Relaxed structures: Pd2In

One point defect at a time was put into Pd2In: Pd vacancy (next to 6 In and 6 Pd); Pd vacancy (next to 5 In and 7 Pd); B interstitial. The perfect cell has 36 atoms. Its lattice was held, and the atoms relaxed.

A neutral Pd vacancy (next to 6 In and 6 Pd) in Pd2In (C2/m), 36-atom cell, relaxed in r2SCAN:
{"group": "C2/m", "cell": {"a": 12.65, "b": 12.396, "c": 8.662, "beta": 119.05}, "sites": [["In", "4i", 0.0995, 0, 0.753], ["In", "4i", 0.0996, 0.5, 0.2521], ["In", "8j", 0.097, 0.3358, 0.7479], ["In", "8j", 0.0989, 0.1666, 0.2522], ["Pd", "2a", 0, 0, 0], ["Pd", "4g", 0, 0.3327, 0], ["Pd", "4h", 0, 0.1678, 0.5], ["Pd", "4i", 0.1568, 0.5, 0.9831], ["Pd", "4i", 0.157, 0, 0.4849], ["Pd", "4i", 0.2468, 0.5, 0.7449], ["Pd", "8j", 0.1559, 0.3341, 0.4836], ["Pd", "8j", 0.159, 0.1668, 0.9866], ["Pd", "8j", 0.2496, 0.1671, 0.7487]]}

A neutral Pd vacancy (next to 6 In and 6 Pd) in Pd2In (C2/m), 36-atom cell, relaxed in PBEsol:
{"group": "C2/m", "cell": {"a": 12.527, "b": 12.308, "c": 8.611, "beta": 118.91}, "sites": [["In", "4i", 0.0987, 0, 0.7529], ["In", "4i", 0.0989, 0.5, 0.2527], ["In", "8j", 0.0961, 0.3363, 0.7471], ["In", "8j", 0.0979, 0.1667, 0.2516], ["Pd", "2a", 0, 0, 0], ["Pd", "4g", 0, 0.3331, 0], ["Pd", "4h", 0, 0.1679, 0.5], ["Pd", "4i", 0.1579, 0, 0.4861], ["Pd", "4i", 0.1581, 0.5, 0.9848], ["Pd", "4i", 0.2476, 0.5, 0.7457], ["Pd", "8j", 0.1577, 0.3338, 0.4853], ["Pd", "8j", 0.1599, 0.1671, 0.9877], ["Pd", "8j", 0.2496, 0.1671, 0.7489]]}

A neutral Pd vacancy (next to 5 In and 7 Pd) in Pd2In (C2/m), 36-atom cell, relaxed in r2SCAN:
35
Lattice="8.6624 0 0.0281 -3.0534 6.1981 -5.5392 3.0534 6.1981 5.5392" pbc="T T T"
In 2.041 6.198 -3.88
Pd 0.555 4.151 -2.761
Pd 5.074 6.198 -2.756
Pd 0.555 8.245 -2.761
In 3.407 4.176 -1.679
In 3.407 8.22 -1.679
In 7.718 2.038 -1.647
In 7.711 6.198 -1.59
In 7.718 10.358 -1.647
Pd 1.731 2.125 -1.059
Pd 1.731 10.271 -1.059
Pd 6.076 4.108 -1.014
Pd 1.71 6.198 -1.027
Pd 6.076 8.288 -1.014
Pd 4.308 2.068 0.029
Pd 4.351 6.198 -0.002
Pd 4.308 10.329 0.029
Pd 8.653 4.108 0.059
Pd 8.653 8.289 0.059
Pd 2.615 4.147 1.022
Pd 2.615 8.249 1.022
Pd 6.944 1.998 1.057
Pd 6.931 6.198 1.073
Pd 6.944 10.398 1.057
In 1.024 2.009 1.623
In 1.024 10.387 1.623
In 5.296 4.106 1.677
In 0.929 6.198 1.678
In 5.296 8.29 1.677
Pd 7.996 4.131 2.805
Pd 3.73 6.198 2.764
Pd 7.996 8.265 2.805
In 6.381 6.198 4.007
Pd 9.092 6.198 4.559
Pd 3.155 6.198 5.527

A neutral Pd vacancy (next to 5 In and 7 Pd) in Pd2In (C2/m), 36-atom cell, relaxed in PBEsol:
35
Lattice="8.6109 0 0.0081 -3.0226 6.1542 -5.4862 3.0226 6.1542 5.4862" pbc="T T T"
In 2.043 6.154 -3.849
Pd 0.574 4.116 -2.736
Pd 5.03 6.154 -2.747
Pd 0.574 8.192 -2.736
In 7.669 2.029 -1.661
In 3.385 4.145 -1.683
In 3.385 8.164 -1.683
In 7.669 10.279 -1.661
In 7.671 6.154 -1.612
Pd 1.716 2.11 -1.041
Pd 6.036 4.086 -1.01
Pd 1.699 6.154 -1.007
Pd 6.036 8.222 -1.01
Pd 1.716 10.199 -1.041
Pd 4.287 2.061 0.015
Pd 8.602 4.081 0.038
Pd 4.324 6.154 -0.009
Pd 8.602 8.228 0.038
Pd 4.287 10.247 0.015
Pd 6.906 1.99 1.018
Pd 2.6 4.115 0.998
Pd 6.895 6.154 1.038
Pd 2.6 8.194 0.998
Pd 6.906 10.318 1.018
In 1.017 1.99 1.616
In 1.017 10.318 1.616
In 5.264 4.083 1.661
In 0.925 6.154 1.672
In 5.264 8.225 1.661
Pd 3.697 6.154 2.733
Pd 7.947 4.1 2.762
Pd 7.947 8.208 2.762
In 6.331 6.154 3.962
Pd 9.023 6.154 4.508
Pd 3.112 6.154 5.47

A neutral B interstitial in Pd2In (C2/m), 36-atom cell, relaxed in r2SCAN:
37
Lattice="8.6624 0 0.0281 -3.0534 6.1981 -5.5392 3.0534 6.1981 5.5392" pbc="T T T"
Pd -0.471 6.142 -4.482
In 2.191 6.142 -3.834
Pd 5.018 6.142 -2.824
Pd 0.597 4.095 -2.735
Pd 0.597 8.189 -2.735
In 3.385 4.079 -1.692
In 3.385 8.205 -1.692
In 7.731 1.985 -1.644
In 7.683 6.142 -1.594
In 7.731 10.299 -1.644
Pd 1.729 2.031 -1.012
Pd 6.079 4.02 -1.024
Pd 1.73 6.142 -0.971
Pd 6.079 8.265 -1.024
Pd 1.729 10.254 -1.012
Pd 4.508 6.142 -0.152
Pd 4.309 2.014 0.046
Pd 4.309 10.27 0.046
Pd 8.642 4.07 0.061
Pd 8.642 8.214 0.061
B 2.825 6.142 0.846
Pd 6.944 1.96 1.023
Pd 2.612 4.093 1.041
Pd 2.612 8.191 1.041
Pd 6.944 10.324 1.023
Pd 6.845 6.142 1.09
In 0.936 2.014 1.673
In 5.315 3.998 1.693
In 5.315 8.287 1.693
In 0.936 10.27 1.673
In 9.34 6.142 1.829
Pd 3.821 6.142 2.712
Pd 7.96 4.039 2.825
Pd 7.96 8.246 2.825
In 6.431 6.142 3.928
Pd 9.092 6.142 4.577
Pd 3.084 6.142 5.474

A neutral B interstitial in Pd2In (C2/m), 36-atom cell, relaxed in PBEsol:
37
Lattice="8.6109 0 0.0081 -3.0226 6.1542 -5.4862 3.0226 6.1542 5.4862" pbc="T T T"
Pd -0.45 6.099 -4.455
In 2.192 6.099 -3.8
Pd 4.985 6.099 -2.81
Pd 0.603 4.062 -2.715
Pd 0.603 8.136 -2.715
In 7.684 1.971 -1.655
In 3.365 4.049 -1.689
In 3.365 8.148 -1.689
In 7.684 10.226 -1.655
In 7.64 6.099 -1.613
Pd 1.716 2.014 -0.997
Pd 6.041 3.993 -1.02
Pd 1.711 6.099 -0.966
Pd 6.041 8.204 -1.02
Pd 1.716 10.184 -0.997
Pd 4.483 6.099 -0.158
Pd 4.286 1.999 0.034
Pd 8.592 4.042 0.039
Pd 8.592 8.155 0.039
Pd 4.286 10.198 0.034
B 2.803 6.099 0.834
Pd 6.904 1.953 0.991
Pd 2.596 4.057 1.015
Pd 2.596 8.141 1.015
Pd 6.904 10.244 0.991
Pd 6.819 6.099 1.05
In 0.929 1.998 1.664
In 5.278 3.978 1.672
In 5.278 8.219 1.672
In 0.929 10.2 1.664
In 9.296 6.099 1.799
Pd 3.781 6.099 2.693
Pd 7.911 4.011 2.783
Pd 7.911 8.187 2.783
In 6.384 6.099 3.87
Pd 9.023 6.099 4.531
Pd 3.049 6.099 5.43
